Relaxed structures: In2TeSe

One point defect at a time was put into In2TeSe: In vacancy; Te vacancy. The perfect cell has 28 atoms. Its lattice was held, and the atoms relaxed.

In2TeSe (R-3m), relaxed in PBEsol (GPAW):
{"group": "R-3m", "cell": {"a": 4.222, "c": 20.667}, "sites": [["In", "6c", 0, 0, 0.2553], ["Se", "3a", 0, 0, 0], ["Te", "3b", 0, 0, 0.5]]}

A neutral In vacancy in In2TeSe (R-3m), 28-atom cell, relaxed in r2SCAN (VASP):
{"group": "R3", "cell": {"a": 11.334, "c": 20.911}, "sites": [["In", "3a", 0, 0, 0.7429], ["In", "9b", 0.0364, 0.7992, 0.4141], ["In", "9b", 0.0548, 0.8108, 0.9216], ["In", "9b", 0.1395, 0.4285, 0.7448], ["In", "9b", 0.1409, 0.4217, 0.2541], ["Se", "3a", 0, 0, 0.0014], ["Se", "9b", 0.0481, 0.8054, 0.6661], ["Se", "9b", 0.1336, 0.4157, 0.0026], ["Te", "3a", 0, 0, 0.4984], ["Te", "9b", 0.0454, 0.8135, 0.1662], ["Te", "9b", 0.1422, 0.4284, 0.4979]]}

A neutral In vacancy in In2TeSe (R-3m), 28-atom cell, relaxed in PBEsol (GPAW):
{"group": "R3", "cell": {"a": 11.171, "c": 20.667}, "sites": [["In", "3a", 0, 0, 0.743], ["In", "9b", 0.0359, 0.7986, 0.4142], ["In", "9b", 0.0548, 0.8108, 0.9215], ["In", "9b", 0.1376, 0.4277, 0.7438], ["In", "9b", 0.1418, 0.4219, 0.2542], ["Se", "3a", 0, 0, 0.0005], ["Se", "9b", 0.0487, 0.8074, 0.6661], ["Se", "9b", 0.1361, 0.4215, 0.002], ["Te", "3a", 0, 0, 0.4996], ["Te", "9b", 0.0449, 0.8155, 0.1669], ["Te", "9b", 0.1429, 0.4281, 0.4985]]}

A neutral Te vacancy in In2TeSe (R-3m), 28-atom cell, relaxed in r2SCAN (VASP):
{"group": "R-3", "cell": {"a": 11.334, "c": 20.911}, "sites": [["In", "6c", 0, 0, 0.2457], ["In", "18f", 0.0326, 0.8328, 0.9166], ["In", "18f", 0.0542, 0.812, 0.422], ["Se", "3b", 0, 0, 0.5], ["Se", "18f", 0.0481, 0.7879, 0.1708], ["Te", "18f", 0.045, 0.8097, 0.6665]]}

A neutral Te vacancy in In2TeSe (R-3m), 28-atom cell, relaxed in PBEsol (GPAW):
{"group": "R-3", "cell": {"a": 11.171, "c": 20.667}, "sites": [["In", "6c", 0, 0, 0.2468], ["In", "18f", 0.0335, 0.8374, 0.918], ["In", "18f", 0.0522, 0.8096, 0.422], ["Se", "3b", 0, 0, 0.5], ["Se", "18f", 0.0444, 0.7946, 0.1723], ["Te", "18f", 0.0481, 0.8098, 0.6661]]}
